Crystal record: Na4Mg4Sb3P (Cm)

This crystal was derived from NaSnP (P63mc) by replacing Sn by Mg, then replacing 75% of the P by Sb in an ordered pattern.

Method
r2SCAN: meta-GGA DFT (our DFT code), gave the structure
PBEsol: plane-wave DFT (our DFT code), relaxed for itself
MACE-MPA-0: machine-learned potential, relaxed for itself
AM05: plane-wave DFT (VASP), at the r2SCAN geometry

Computing times, on virtual CPUs of a shared Intel Xeon (Granite Rapids) server
Method | k-points | One run
r2SCAN (our DFT code) | 6×6×6 | 3.7 min on 4 CPUs
r2SCAN (GPAW) | 6×6×6 | not given
PBEsol (our DFT code) | 6×6×6 | 4.3 min on 2 CPUs
AM05 (VASP) | 6×6×6 | not given
HSE03 (our DFT code) | 4×4×4 | 27 min on 6 CPUs
MACE-MPA-0 | n/a | under 1 s on 1 CPU
One run is the wall time to compute the 12-atom cell from scratch, at fixed geometry with those k-points, plus any analysis of its bands, orbitals and charges, which differs between methods.

The formation energy's elemental references include orthorhombic P.

Structure
The crystal is monoclinic (Cm). Its primitive cell in extended XYZ format, in Å:
12
Lattice="-4.6419 0 0 0 8.037 -0.0267 2.3209 -3.9849 -9.7521" pbc="T T T"
Na -2.321 -1.358 -7.168
Na 0 2.777 -7.089
Na 0 5.251 -2.365
Na -2.321 1.418 -2.357
Sb -2.321 -1.346 -4.052
Sb 0 -2.646 -8.996
Sb -2.321 1.383 -8.861
P 0 2.711 -4.136
Mg -2.321 4.033 -9.456
Mg 0 0.055 -9.323
Mg -2.321 3.863 -4.452
Mg 0 0.183 -4.422

Properties
Property | r2SCAN | PBEsol | MACE-MPA-0 | AM05
Band gap (eV) | 0.96 | 0.42 | n/a | 0.50
Formation energy (eV/atom) | −0.500 | −0.346 | −0.360 | n/a
Volume per atom (Å³) | 30.36 | 29.71 | 31.02 | n/a
Bulk modulus (GPa) | n/a | 21 | 26 | n/a
Harmonic-mean electron mass (m_e) | 0.158 | 0.097 | n/a | 0.109
Harmonic-mean hole mass (m_e) | 0.33 | 0.25 | n/a | 0.26

In r2SCAN the gap is direct in this ordered cell; the valence edge is mainly Sb p.

Stability
At 0 K, PBEsol finds no imaginary vibration at the zone centre. Its r2SCAN energy of mixing from NaMgP and NaMgSb in the P63mc structure is +22 meV/atom.